Relaxed structures: Ti3FeAl3Si2

In Ti3FeAl3Si2, one Si atom in 6 was replaced by Ni, Ga or As. All runs used one cell of 27 atoms, in which the atoms and the lattice relaxed.

Ti3FeAl3Si2 (P31m), relaxed in r2SCAN:
{"group": "P31m", "cell": {"a": 6.391, "c": 3.725}, "sites": [["Al", "3c", 0, 0.7578, 0.5002], ["Fe", "1a", 0, 0, 0], ["Si", "2b", "1/3", "2/3", 0.5], ["Ti", "3c", 0, 0.3944, 0.9999]]}

Ti3FeAl3Si2 (started in P31m), relaxed in PBEsol:
{"group": "P-62m", "cell": {"a": 6.38, "c": 3.69}, "sites": [["Al", "3g", 0, 0.2426, 0.5], ["Fe", "1a", 0, 0, 0], ["Si", "2d", "1/3", "2/3", 0.5], ["Ti", "3f", 0, 0.6035, 0]]}

Ti3FeAl3Si2 (P31m), relaxed in HSE06:
{"group": "P31m", "cell": {"a": 6.384, "c": 3.71}, "sites": [["Al", "3c", 0, 0.243, 0.4996], ["Fe", "1a", 0, 0, 0.0001], ["Si", "2b", "1/3", "2/3", 0.5001], ["Ti", "3c", 0, 0.6119, 0.0003]]}

Ti3FeAl3Si2 (P31m), relaxed in HSE12s:
{"group": "P31m", "cell": {"a": 6.373, "c": 3.704}, "sites": [["Al", "3c", 0, 0.2438, 0.4994], ["Fe", "1a", 0, 0, 0.0004], ["Si", "2b", "1/3", "2/3", 0.5001], ["Ti", "3c", 0, 0.6141, 0.0004]]}

Ni substituting for Si in Ti3FeAl3Si2 (P31m), 1 in 6, relaxed in r2SCAN:
{"group": "R3", "cell": {"a": 10.983, "c": 11.268}, "sites": [["Al", "9b", 0.0766, 0.8342, 0.1666], ["Al", "9b", 0.0774, 0.8241, 0.5015], ["Al", "9b", 0.0789, 0.5849, 0.4988], ["Fe", "9b", 0.0024, 0.6688, 0.0001], ["Ni", "3a", 0, 0, 0.1679], ["Si", "3a", 0, 0, 0.5006], ["Si", "3a", 0, 0, 0.8321], ["Si", "9b", 0.0002, 0.3321, 0.4999], ["Ti", "9b", 0.1959, 0.0656, 0.0007], ["Ti", "9b", 0.1978, 0.0643, 0.332], ["Ti", "9b", 0.2007, 0.4639, 0.3336]]}

Ni substituting for Si in Ti3FeAl3Si2 (P31m), 1 in 6, relaxed in PBEsol:
{"group": "R3", "cell": {"a": 10.962, "c": 11.164}, "sites": [["Al", "9b", 0.0766, 0.8342, 0.5001], ["Al", "9b", 0.0775, 0.8246, 0.8347], ["Al", "9b", 0.0793, 0.5849, 0.8321], ["Fe", "9b", 0.0023, 0.6689, 0.3334], ["Ni", "3a", 0, 0, 0.5011], ["Si", "3a", 0, 0, 0.1654], ["Si", "3a", 0, 0, 0.8337], ["Si", "9b", 0.0002, 0.332, 0.8332], ["Ti", "9b", 0.1956, 0.0646, 0.3341], ["Ti", "9b", 0.1976, 0.0636, 0.6654], ["Ti", "9b", 0.2002, 0.4648, 0.6669]]}

Ni substituting for Si in Ti3FeAl3Si2 (P31m), 1 in 6, relaxed in HSE06:
{"group": "R3", "cell": {"a": 10.959, "c": 11.232}, "sites": [["Al", "9b", 0.0763, 0.8363, 0.1671], ["Al", "9b", 0.077, 0.8237, 0.5022], ["Al", "9b", 0.0784, 0.5843, 0.4977], ["Fe", "9b", 0.0001, 0.6628, 0.6667], ["Ni", "3a", 0, 0, 0.1678], ["Si", "3a", 0, 0, 0.5014], ["Si", "3a", 0, 0, 0.8313], ["Si", "9b", 0.0003, 0.3319, 0.5], ["Ti", "9b", 0.198, 0.069, 0.9997], ["Ti", "9b", 0.2006, 0.068, 0.3329], ["Ti", "9b", 0.2029, 0.4614, 0.3335]]}

Ni substituting for Si in Ti3FeAl3Si2 (P31m), 1 in 6, relaxed in HSE12s:
{"group": "R3", "cell": {"a": 10.945, "c": 11.209}, "sites": [["Al", "9b", 0.0762, 0.8374, 0.1667], ["Al", "9b", 0.0775, 0.8244, 0.5022], ["Al", "9b", 0.0784, 0.5839, 0.4979], ["Fe", "9b", 0.0032, 0.6693, 0.0001], ["Ni", "3a", 0, 0, 0.1671], ["Si", "3a", 0, 0, 0.5014], ["Si", "3a", 0, 0, 0.8315], ["Si", "9b", 0, 0.3317, 0.5], ["Ti", "9b", 0.1995, 0.0706, 0.9992], ["Ti", "9b", 0.2013, 0.465, 0.0002], ["Ti", "9b", 0.2036, 0.4604, 0.3336]]}

Ga substituting for Si in Ti3FeAl3Si2 (P31m), 1 in 6, relaxed in r2SCAN:
{"group": "R3", "cell": {"a": 11.072, "c": 11.238}, "sites": [["Al", "9b", 0.0804, 0.8275, 0.1674], ["Al", "9b", 0.0804, 0.586, 0.1658], ["Al", "9b", 0.0806, 0.586, 0.5003], ["Fe", "9b", 0.0001, 0.6651, 0.3333], ["Ga", "3a", 0, 0, 0.1674], ["Si", "3a", 0, 0, 0.4989], ["Si", "3a", 0, 0, 0.8336], ["Si", "9b", 0.0007, 0.3339, 0.8334], ["Ti", "9b", 0.1998, 0.462, 0.0021], ["Ti", "9b", 0.2006, 0.463, 0.6649], ["Ti", "9b", 0.2015, 0.4651, 0.3329]]}

Ga substituting for Si in Ti3FeAl3Si2 (P31m), 1 in 6, relaxed in PBEsol:
{"group": "R3", "cell": {"a": 11.048, "c": 11.136}, "sites": [["Al", "9b", 0.0805, 0.8277, 0.1676], ["Al", "9b", 0.0806, 0.5859, 0.1653], ["Al", "9b", 0.0808, 0.5858, 0.5004], ["Fe", "9b", 0.0023, 0.6689, 0.6667], ["Ga", "3a", 0, 0, 0.1674], ["Si", "3a", 0, 0, 0.4987], ["Si", "3a", 0, 0, 0.8338], ["Si", "9b", 0.0006, 0.3339, 0.8334], ["Ti", "9b", 0.1991, 0.4626, 0.002], ["Ti", "9b", 0.1999, 0.4634, 0.6649], ["Ti", "9b", 0.2007, 0.466, 0.3331]]}

Ga substituting for Si in Ti3FeAl3Si2 (P31m), 1 in 6, relaxed in HSE12s:
{"group": "R3", "cell": {"a": 11.051, "c": 11.167}, "sites": [["Al", "9b", 0.0809, 0.8286, 0.1671], ["Al", "9b", 0.081, 0.5853, 0.5005], ["Al", "9b", 0.0811, 0.5855, 0.1661], ["Fe", "9b", 0.0005, 0.6679, 0.6665], ["Ga", "3a", 0, 0, 0.1668], ["Si", "3a", 0, 0, 0.4989], ["Si", "3a", 0, 0, 0.8341], ["Si", "9b", 0.0001, 0.3329, 0.1667], ["Ti", "9b", 0.2023, 0.4587, 0.0018], ["Ti", "9b", 0.2031, 0.4594, 0.6647], ["Ti", "9b", 0.2044, 0.0763, 0.6666]]}

As substituting for Si in Ti3FeAl3Si2 (P31m), 1 in 6, relaxed in r2SCAN:
{"group": "R3", "cell": {"a": 11.108, "c": 11.152}, "sites": [["Al", "9b", 0.0758, 0.5843, 0.1682], ["Al", "9b", 0.0805, 0.8285, 0.166], ["Al", "9b", 0.0808, 0.5848, 0.4995], ["As", "3a", 0, 0, 0.5006], ["Fe", "9b", 0.0003, 0.6689, 0.3334], ["Si", "3a", 0, 0, 0.1658], ["Si", "3a", 0, 0, 0.8335], ["Si", "9b", 0.0008, 0.3337, 0.1666], ["Ti", "9b", 0.2005, 0.4625, 0.9981], ["Ti", "9b", 0.2011, 0.4619, 0.3351], ["Ti", "9b", 0.2015, 0.4646, 0.6665]]}

As substituting for Si in Ti3FeAl3Si2 (P31m), 1 in 6, relaxed in PBEsol:
{"group": "R3", "cell": {"a": 11.088, "c": 11.036}, "sites": [["Al", "9b", 0.0759, 0.5838, 0.8346], ["Al", "9b", 0.0807, 0.8288, 0.8327], ["Al", "9b", 0.081, 0.5847, 0.1663], ["As", "3a", 0, 0, 0.167], ["Fe", "9b", 0.0003, 0.6685, 0.0001], ["Si", "3a", 0, 0, 0.5005], ["Si", "3a", 0, 0, 0.8325], ["Si", "9b", 0.0006, 0.3335, 0.8333], ["Ti", "9b", 0.2002, 0.4638, 0.665], ["Ti", "9b", 0.2007, 0.4635, 0.0011], ["Ti", "9b", 0.2007, 0.4654, 0.3337]]}

As substituting for Si in Ti3FeAl3Si2 (P31m), 1 in 6, relaxed in HSE06:
{"group": "R3", "cell": {"a": 11.098, "c": 11.1}, "sites": [["Al", "9b", 0.0764, 0.5844, 0.1677], ["Al", "9b", 0.0809, 0.8291, 0.1661], ["Al", "9b", 0.0813, 0.5845, 0.4999], ["As", "3a", 0, 0, 0.5004], ["Fe", "9b", 0.0007, 0.6658, 0.0001], ["Si", "3a", 0, 0, 0.1659], ["Si", "3a", 0, 0, 0.8335], ["Si", "9b", 0.0007, 0.3337, 0.1666], ["Ti", "9b", 0.2024, 0.4606, 0.9982], ["Ti", "9b", 0.2034, 0.4602, 0.3349], ["Ti", "9b", 0.2038, 0.4622, 0.6666]]}

As substituting for Si in Ti3FeAl3Si2 (P31m), 1 in 6, relaxed in HSE12s:
{"group": "R3", "cell": {"a": 11.073, "c": 11.092}, "sites": [["Al", "9b", 0.0767, 0.5844, 0.1676], ["Al", "9b", 0.0812, 0.8297, 0.1665], ["Al", "9b", 0.0816, 0.5844, 0.4993], ["As", "3a", 0, 0, 0.5002], ["Fe", "9b", 0.0014, 0.6668, 0], ["Si", "3a", 0, 0, 0.1662], ["Si", "3a", 0, 0, 0.8335], ["Si", "9b", 0.0006, 0.3338, 0.1666], ["Ti", "9b", 0.2031, 0.4594, 0.9984], ["Ti", "9b", 0.2041, 0.4597, 0.3348], ["Ti", "9b", 0.2045, 0.4617, "2/3"]]}
